Relaxed structures: Sn2SSeTe2

One point defect at a time was put into Sn2SSeTe2: Te vacancy (site 1 of 2); Te vacancy (site 2 of 2); Sn-on-Te antisite (site 2 of 2). The perfect cell has 24 atoms. Its lattice was held, and the atoms relaxed.

Sn2SSeTe2 (P3m1), relaxed in LDA (CP2K):
{"group": "P3m1", "cell": {"a": 3.889, "c": 12.225}, "sites": [["S", "1a", 0, 0, 0.007], ["Se", "1b", "1/3", "2/3", 0.2489], ["Sn", "1b", "1/3", "2/3", 0.6248], ["Sn", "1c", "2/3", "1/3", 0.1225], ["Te", "1a", 0, 0, 0.4737], ["Te", "1c", "2/3", "1/3", 0.773]]}

A neutral Te vacancy (site 1 of 2) in Sn2SSeTe2 (P3m1), 24-atom cell, relaxed in PBE+D3(BJ) (VASP):
{"group": "P3m1", "cell": {"a": 7.827, "c": 12.35}, "sites": [["S", "1c", "2/3", "1/3", 0.9955], ["S", "3d", 0.1637, 0.3274, 0.9939], ["Se", "1b", "1/3", "2/3", 0.7506], ["Se", "3d", 0.3357, 0.1678, 0.7505], ["Sn", "1a", 0, 0, 0.8765], ["Sn", "1b", "1/3", "2/3", 0.3875], ["Sn", "3d", 0.3284, 0.1642, 0.371], ["Sn", "3d", 0.5003, 0.0006, 0.8796], ["Te", "1c", "2/3", "1/3", 0.5123], ["Te", "3d", 0.0188, 0.5094, 0.2231], ["Te", "3d", 0.1623, 0.3246, 0.5323]]}

A neutral Te vacancy (site 1 of 2) in Sn2SSeTe2 (P3m1), 24-atom cell, relaxed in LDA (CP2K):
{"group": "P3m1", "cell": {"a": 7.778, "c": 12.225}, "sites": [["S", "1c", "2/3", "1/3", 0.995], ["S", "3d", 0.1646, 0.3293, 0.9944], ["Se", "1b", "1/3", "2/3", 0.7524], ["Se", "3d", 0.3336, 0.1668, 0.7526], ["Sn", "1a", 0, 0, 0.8789], ["Sn", "1b", "1/3", "2/3", 0.3785], ["Sn", "3d", 0.3357, 0.1679, 0.3742], ["Sn", "3d", 0.5003, 0.0007, 0.8792], ["Te", "1c", "2/3", "1/3", 0.5163], ["Te", "3d", 0.0095, 0.5048, 0.2236], ["Te", "3d", 0.1647, 0.3293, 0.5268]]}

A neutral Te vacancy (site 2 of 2) in Sn2SSeTe2 (P3m1), 24-atom cell, relaxed in PBE+D3(BJ) (VASP):
{"group": "P3m1", "cell": {"a": 7.827, "c": 12.35}, "sites": [["S", "1a", 0, 0, 0.9911], ["S", "3d", 0.006, 0.503, 0.9897], ["Se", "1c", "2/3", "1/3", 0.7504], ["Se", "3d", 0.1634, 0.3269, 0.7449], ["Sn", "1b", "1/3", "2/3", 0.8697], ["Sn", "1c", "2/3", "1/3", 0.3723], ["Sn", "3d", 0.1676, 0.3353, 0.3794], ["Sn", "3d", 0.3332, 0.1666, 0.8763], ["Te", "1b", "1/3", "2/3", 0.2351], ["Te", "3d", 0.3287, 0.1643, 0.2268], ["Te", "3d", 0.5054, 0.0108, 0.5339]]}

A neutral Te vacancy (site 2 of 2) in Sn2SSeTe2 (P3m1), 24-atom cell, relaxed in LDA (CP2K):
{"group": "P3m1", "cell": {"a": 7.778, "c": 12.225}, "sites": [["S", "1a", 0, 0, 0.9916], ["S", "3d", 0.0049, 0.5024, 0.9909], ["Se", "1c", "2/3", "1/3", 0.7517], ["Se", "3d", 0.1642, 0.3283, 0.7479], ["Sn", "1b", "1/3", "2/3", 0.8717], ["Sn", "1c", "2/3", "1/3", 0.3741], ["Sn", "3d", 0.1694, 0.3388, 0.3756], ["Sn", "3d", 0.3332, 0.1666, 0.8767], ["Te", "1b", "1/3", "2/3", 0.2321], ["Te", "3d", 0.3304, 0.1652, 0.2282], ["Te", "3d", 0.5035, 0.007, 0.5308]]}

A neutral Sn-on-Te antisite (site 2 of 2) in Sn2SSeTe2 (P3m1), 24-atom cell, relaxed in PBE+D3(BJ) (VASP):
{"group": "P3m1", "cell": {"a": 7.827, "c": 12.35}, "sites": [["S", "1a", 0, 0, 0.9844], ["S", "3d", 0.5083, 0.0166, 0.9938], ["Se", "1c", "2/3", "1/3", 0.7443], ["Se", "3d", 0.164, 0.328, 0.7368], ["Sn", "1a", 0, 0, 0.6008], ["Sn", "1b", "1/3", "2/3", 0.8935], ["Sn", "1c", "2/3", "1/3", 0.3676], ["Sn", "3d", 0.1675, 0.3351, 0.3728], ["Sn", "3d", 0.3365, 0.1683, 0.8728], ["Te", "1b", "1/3", "2/3", 0.2286], ["Te", "3d", 0.3286, 0.1643, 0.2223], ["Te", "3d", 0.5056, 0.0112, 0.5285]]}

A neutral Sn-on-Te antisite (site 2 of 2) in Sn2SSeTe2 (P3m1), 24-atom cell, relaxed in LDA (CP2K):
{"group": "P3m1", "cell": {"a": 7.778, "c": 12.225}, "sites": [["S", "1a", 0, 0, 0.9845], ["S", "3d", 0.5078, 0.0157, 0.9932], ["Se", "1c", "2/3", "1/3", 0.7454], ["Se", "3d", 0.1635, 0.327, 0.7377], ["Sn", "1a", 0, 0, 0.6028], ["Sn", "1b", "1/3", "2/3", 0.8944], ["Sn", "1c", "2/3", "1/3", 0.3694], ["Sn", "3d", 0.1683, 0.3366, 0.3711], ["Sn", "3d", 0.3357, 0.1679, 0.8719], ["Te", "1b", "1/3", "2/3", 0.2287], ["Te", "3d", 0.3303, 0.1652, 0.2242], ["Te", "3d", 0.5045, 0.009, 0.5268]]}
